Relaxed structures: HfWMo2N4

Shear strain was applied to HfWMo2N4 between [010] and [100]. The strain is the decrease of the right angle between them, in hundredths of a radian. Indices refer to the conventional cell of the ordered crystal (P2/m). Only the atoms relaxed in the strained cells.

HfWMo2N4 (P2/m), unstable to distortion according to a learned potential, relaxed in PBE (VASP):
{"group": "P2/m", "cell": {"a": 4.996, "b": 2.922, "c": 5.779, "beta": 90.31}, "sites": [["Hf", "1c", 0, 0, 0.5], ["Mo", "1e", 0.5, 0.5, 0], ["Mo", "1h", 0.5, 0.5, 0.5], ["N", "2m", 0.3357, 0, 0.2459], ["N", "2n", 0.1644, 0.5, 0.7569], ["W", "1a", 0, 0, 0]]}

HfWMo2N4 (P2/m), +1.5% shear strain between [010] and [100], relaxed in PBE (VASP):
{"group": "P-1", "cell": {"a": 2.922, "b": 4.996, "c": 5.779, "alpha": 89.69, "beta": 90.0, "gamma": 89.14}, "sites": [["Hf", "1b", 0, 0, 0.5], ["Mo", "1e", 0.5, 0.5, 0], ["Mo", "1h", 0.5, 0.5, 0.5], ["N", "2i", 0.0031, 0.3357, 0.7541], ["N", "2i", 0.4961, 0.1643, 0.2431], ["W", "1a", 0, 0, 0]]}

HfWMo2N4 (P2/m), +3% shear strain between [010] and [100], relaxed in PBE (VASP):
{"group": "P-1", "cell": {"a": 2.923, "b": 4.996, "c": 5.779, "alpha": 89.69, "beta": 89.99, "gamma": 88.28}, "sites": [["Hf", "1b", 0, 0, 0.5], ["Mo", "1e", 0.5, 0.5, 0], ["Mo", "1h", 0.5, 0.5, 0.5], ["N", "2i", 0.0062, 0.3358, 0.7542], ["N", "2i", 0.4921, 0.1642, 0.243], ["W", "1a", 0, 0, 0]]}

HfWMo2N4 (P2/m), +4.5% shear strain between [010] and [100], relaxed in PBE (VASP):
{"group": "P-1", "cell": {"a": 2.923, "b": 4.997, "c": 5.779, "alpha": 89.69, "beta": 89.99, "gamma": 87.42}, "sites": [["Hf", "1b", 0, 0, 0.5], ["Mo", "1e", 0.5, 0.5, 0], ["Mo", "1h", 0.5, 0.5, 0.5], ["N", "2i", 0.0093, 0.336, 0.7542], ["N", "2i", 0.4881, 0.1641, 0.2428], ["W", "1a", 0, 0, 0]]}
